Relaxed structures: LaScSi

Films of LaScSi with (100) faces were cut to different thicknesses. Each has the bulk's composition, and bare surfaces. Indices refer to the conventional cell of the ordered crystal (I4/mmm). The in-plane lattice was held at the bulk's, and all atoms relaxed.

LaScSi (I4/mmm), relaxed in PBE (Quantum ESPRESSO):
{"group": "I4/mmm", "cell": {"a": 4.34, "c": 16.115}, "sites": [["La", "4e", 0, 0, 0.3236], ["Sc", "4c", 0, 0.5, 0], ["Si", "4e", 0, 0, 0.118]]}

The (100) surface of LaScSi (I4/mmm), 4.3 Å film, relaxed in PBE (Quantum ESPRESSO):
12
Lattice="16.1148 0 0 0 4.3405 0 0 0 15.1709" pbc="T T F"
Sc 0 0 6.076
La 3.094 2.17 6.264
La 13.02 2.17 6.264
Sc 8.057 0 6.886
Si 6.137 2.17 7.261
Si 9.978 2.17 7.261
Si 1.92 0 7.91
Si 14.195 0 7.91
Sc 0 2.17 8.285
La 4.963 0 8.907
La 11.152 0 8.907
Sc 8.057 2.17 9.095

The (100) surface of LaScSi (I4/mmm), 6.5 Å film, relaxed in PBE (Quantum ESPRESSO):
18
Lattice="16.1148 0 0 0 4.3405 0 0 0 17.3419" pbc="T T F"
Sc 8.057 0 6.181
Sc 0 0 6.618
La 2.964 2.17 6.639
Si 6.223 2.17 6.636
Si 9.892 2.17 6.636
La 13.151 2.17 6.639
Si 1.953 0 8.671
La 5.269 0 8.671
La 10.846 0 8.671
Si 14.162 0 8.671
Sc 0 2.17 8.671
Sc 8.057 2.17 8.671
Sc 0 0 10.723
La 2.964 2.17 10.703
Si 6.223 2.17 10.706
Si 9.892 2.17 10.706
La 13.151 2.17 10.703
Sc 8.057 0 11.161

The (100) surface of LaScSi (I4/mmm), 8.7 Å film, relaxed in PBE (Quantum ESPRESSO):
24
Lattice="16.1148 0 0 0 4.3405 0 0 0 19.5128" pbc="T T F"
Sc 0 0 6.147
La 3.091 2.17 6.353
La 13.024 2.17 6.353
Sc 8.057 0 6.712
Si 6.183 2.17 7.046
Si 9.932 2.17 7.046
Si 1.932 0 8.182
Si 14.183 0 8.182
Sc 0 2.17 8.221
La 5.224 0 8.974
La 10.89 0 8.974
Sc 8.057 2.17 9.046
Sc 0 0 10.467
La 2.833 2.17 10.539
La 13.282 2.17 10.539
Sc 8.057 0 11.292
Si 6.125 2.17 11.33
Si 9.99 2.17 11.33
Si 1.875 0 12.467
Si 14.24 0 12.467
Sc 0 2.17 12.801
La 4.966 0 13.159
La 11.148 0 13.159
Sc 8.057 2.17 13.366
